Relaxed structures: Ta2MoCo9

In Ta2MoCo9, one Co atom in 36 (site 3 of 4) was replaced by Fe or Cu. All runs used one cell of 48 atoms, in which the atoms and the lattice relaxed.

Ta2MoCo9 (P4/mmm), relaxed in r2SCAN:
{"group": "P4/mmm", "cell": {"a": 3.585, "c": 10.745}, "sites": [["Co", "1c", 0.5, 0.5, 0], ["Co", "2e", 0, 0.5, 0.5], ["Co", "2h", 0.5, 0.5, 0.3312], ["Co", "4i", 0, 0.5, 0.1615], ["Mo", "1a", 0, 0, 0], ["Ta", "2g", 0, 0, 0.3333]]}

Ta2MoCo9 (P4/mmm), relaxed in PBEsol:
{"group": "P4/mmm", "cell": {"a": 3.573, "c": 10.721}, "sites": [["Co", "1c", 0.5, 0.5, 0], ["Co", "2e", 0, 0.5, 0.5], ["Co", "2h", 0.5, 0.5, 0.3313], ["Co", "4i", 0, 0.5, 0.1614], ["Mo", "1a", 0, 0, 0], ["Ta", "2g", 0, 0, 0.3332]]}

Ta2MoCo9 (P4/mmm), relaxed in HSE06:
{"group": "P4/mmm", "cell": {"a": 3.568, "c": 10.703}, "sites": [["Co", "1c", 0.5, 0.5, 0], ["Co", "2e", 0, 0.5, 0.5], ["Co", "2h", 0.5, 0.5, 0.331], ["Co", "4i", 0, 0.5, 0.1613], ["Mo", "1a", 0, 0, 0], ["Ta", "2g", 0, 0, 0.3331]]}

Ta2MoCo9 (P4/mmm), relaxed in HSEsol:
{"group": "P4/mmm", "cell": {"a": 3.538, "c": 10.614}, "sites": [["Co", "1c", 0.5, 0.5, 0], ["Co", "2e", 0, 0.5, 0.5], ["Co", "2h", 0.5, 0.5, 0.331], ["Co", "4i", 0, 0.5, 0.1614], ["Mo", "1a", 0, 0, 0], ["Ta", "2g", 0, 0, 0.3331]]}

Fe substituting for Co (site 3 of 4) in Ta2MoCo9 (P4/mmm), 1 in 36, relaxed in r2SCAN:
{"group": "I4mm", "cell": {"a": 7.168, "c": 21.517}, "sites": [["Co", "2a", 0, 0, 0.0844], ["Co", "2a", 0, 0, 0.2497], ["Co", "2a", 0, 0, 0.5846], ["Co", "2a", 0, 0, 0.75], ["Co", "2a", 0, 0, 0.9156], ["Co", "4b", 0, 0.5, 0.0847], ["Co", "4b", 0, 0.5, 0.2497], ["Co", "4b", 0, 0.5, 0.4156], ["Co", "8d", 0, 0.25, 0.6692], ["Co", "8d", 0, 0.25, 0.1693], ["Co", "8d", 0, 0.2502, 0.0001], ["Co", "8d", 0, 0.2502, 0.8307], ["Co", "8d", 0, 0.2504, 0.3306], ["Co", "8d", 0, 0.2508, 0.5001], ["Fe", "2a", 0, 0, 0.4156], ["Mo", "8c", 0.25, 0.25, 0.75], ["Ta", "8c", 0.249, 0.249, 0.4167], ["Ta", "8c", 0.25, 0.25, 0.0834]]}

Fe substituting for Co (site 3 of 4) in Ta2MoCo9 (P4/mmm), 1 in 36, relaxed in PBEsol:
{"group": "I4mm", "cell": {"a": 7.142, "c": 21.477}, "sites": [["Co", "2a", 0, 0, 0.0843], ["Co", "2a", 0, 0, 0.2497], ["Co", "2a", 0, 0, 0.5845], ["Co", "2a", 0, 0, 0.7501], ["Co", "2a", 0, 0, 0.9156], ["Co", "4b", 0, 0.5, 0.0846], ["Co", "4b", 0, 0.5, 0.2497], ["Co", "4b", 0, 0.5, 0.4156], ["Co", "8d", 0, 0.25, 0.6693], ["Co", "8d", 0, 0.25, 0.1693], ["Co", "8d", 0, 0.2502, 0.0001], ["Co", "8d", 0, 0.2502, 0.3306], ["Co", "8d", 0, 0.2503, 0.8306], ["Co", "8d", 0, 0.2506, 0.5001], ["Fe", "2a", 0, 0, 0.4157], ["Mo", "8c", 0.2499, 0.2499, 0.75], ["Ta", "8c", 0.249, 0.249, 0.4166], ["Ta", "8c", 0.2499, 0.2499, 0.0834]]}

Fe substituting for Co (site 3 of 4) in Ta2MoCo9 (P4/mmm), 1 in 36, relaxed in HSE06:
{"group": "I4mm", "cell": {"a": 7.133, "c": 21.429}, "sites": [["Co", "2a", 0, 0, 0.0845], ["Co", "2a", 0, 0, 0.2497], ["Co", "2a", 0, 0, 0.5847], ["Co", "2a", 0, 0, 0.7501], ["Co", "2a", 0, 0, 0.9154], ["Co", "4b", 0, 0.5, 0.0848], ["Co", "4b", 0, 0.5, 0.2497], ["Co", "4b", 0, 0.5, 0.4155], ["Co", "8d", 0, 0.25, 0.6693], ["Co", "8d", 0, 0.25, 0.1693], ["Co", "8d", 0, 0.2501, 0.0001], ["Co", "8d", 0, 0.2502, 0.8306], ["Co", "8d", 0, 0.2507, 0.3305], ["Co", "8d", 0, 0.2512, 0.5001], ["Fe", "2a", 0, 0, 0.4156], ["Mo", "8c", 0.25, 0.25, 0.2501], ["Ta", "8c", 0.2489, 0.2489, 0.4166], ["Ta", "8c", 0.25, 0.25, 0.5834]]}

Cu substituting for Co (site 3 of 4) in Ta2MoCo9 (P4/mmm), 1 in 36, relaxed in r2SCAN:
{"group": "I4mm", "cell": {"a": 7.194, "c": 21.418}, "sites": [["Co", "2a", 0, 0, 0.0844], ["Co", "2a", 0, 0, 0.251], ["Co", "2a", 0, 0, 0.5836], ["Co", "2a", 0, 0, 0.75], ["Co", "2a", 0, 0, 0.9154], ["Co", "4b", 0, 0.5, 0.0843], ["Co", "4b", 0, 0.5, 0.2502], ["Co", "4b", 0, 0.5, 0.4157], ["Co", "8d", 0, 0.2495, 0.0003], ["Co", "8d", 0, 0.2496, 0.8304], ["Co", "8d", 0, 0.2497, 0.1693], ["Co", "8d", 0, 0.2498, 0.6692], ["Co", "8d", 0, 0.2509, 0.5], ["Co", "8d", 0, 0.2519, 0.3307], ["Cu", "2a", 0, 0, 0.4154], ["Mo", "8c", 0.2498, 0.2498, 0.25], ["Ta", "8c", 0.2457, 0.2457, 0.9167], ["Ta", "8c", 0.2499, 0.2499, 0.5834]]}

Cu substituting for Co (site 3 of 4) in Ta2MoCo9 (P4/mmm), 1 in 36, relaxed in PBEsol:
{"group": "I4mm", "cell": {"a": 7.168, "c": 21.372}, "sites": [["Co", "2a", 0, 0, 0.0844], ["Co", "2a", 0, 0, 0.251], ["Co", "2a", 0, 0, 0.5836], ["Co", "2a", 0, 0, 0.75], ["Co", "2a", 0, 0, 0.9154], ["Co", "4b", 0, 0.5, 0.0843], ["Co", "4b", 0, 0.5, 0.2501], ["Co", "4b", 0, 0.5, 0.4157], ["Co", "8d", 0, 0.2496, 0.0002], ["Co", "8d", 0, 0.2496, 0.1694], ["Co", "8d", 0, 0.2497, 0.8304], ["Co", "8d", 0, 0.2497, 0.6693], ["Co", "8d", 0, 0.2508, 0.4999], ["Co", "8d", 0, 0.2519, 0.3307], ["Cu", "2a", 0, 0, 0.4154], ["Mo", "8c", 0.2498, 0.2498, 0.2499], ["Ta", "8c", 0.2457, 0.2457, 0.9167], ["Ta", "8c", 0.2499, 0.2499, 0.5835]]}

Cu substituting for Co (site 3 of 4) in Ta2MoCo9 (P4/mmm), 1 in 36, relaxed in HSE06:
{"group": "I4mm", "cell": {"a": 7.158, "c": 21.348}, "sites": [["Co", "2a", 0, 0, 0.0845], ["Co", "2a", 0, 0, 0.2508], ["Co", "2a", 0, 0, 0.5839], ["Co", "2a", 0, 0, 0.75], ["Co", "2a", 0, 0, 0.9151], ["Co", "4b", 0, 0.5, 0.0845], ["Co", "4b", 0, 0.5, 0.2502], ["Co", "4b", 0, 0.5, 0.4155], ["Co", "8d", 0, 0.2493, 0.0004], ["Co", "8d", 0, 0.2494, 0.8302], ["Co", "8d", 0, 0.2499, 0.1693], ["Co", "8d", 0, 0.25, 0.6693], ["Co", "8d", 0, 0.2517, 0.5003], ["Co", "8d", 0, 0.2528, 0.3303], ["Cu", "2a", 0, 0, 0.4155], ["Mo", "8c", 0.2495, 0.2495, 0.2501], ["Ta", "8c", 0.2454, 0.2454, 0.9167], ["Ta", "8c", 0.2498, 0.2498, 0.5834]]}

Cu substituting for Co (site 3 of 4) in Ta2MoCo9 (P4/mmm), 1 in 36, relaxed in HSEsol:
{"group": "I4mm", "cell": {"a": 7.097, "c": 21.173}, "sites": [["Co", "2a", 0, 0, 0.0844], ["Co", "2a", 0, 0, 0.2509], ["Co", "2a", 0, 0, 0.5838], ["Co", "2a", 0, 0, 0.75], ["Co", "2a", 0, 0, 0.9152], ["Co", "4b", 0, 0.5, 0.0844], ["Co", "4b", 0, 0.5, 0.2502], ["Co", "4b", 0, 0.5, 0.4155], ["Co", "8d", 0, 0.2494, 0.0004], ["Co", "8d", 0, 0.2495, 0.8303], ["Co", "8d", 0, 0.2498, 0.1693], ["Co", "8d", 0, 0.2499, 0.6693], ["Co", "8d", 0, 0.2515, 0.5002], ["Co", "8d", 0, 0.2526, 0.3303], ["Cu", "2a", 0, 0, 0.4155], ["Mo", "8c", 0.2496, 0.2496, 0.2501], ["Ta", "8c", 0.2454, 0.2454, 0.9167], ["Ta", "8c", 0.2498, 0.2498, 0.5834]]}
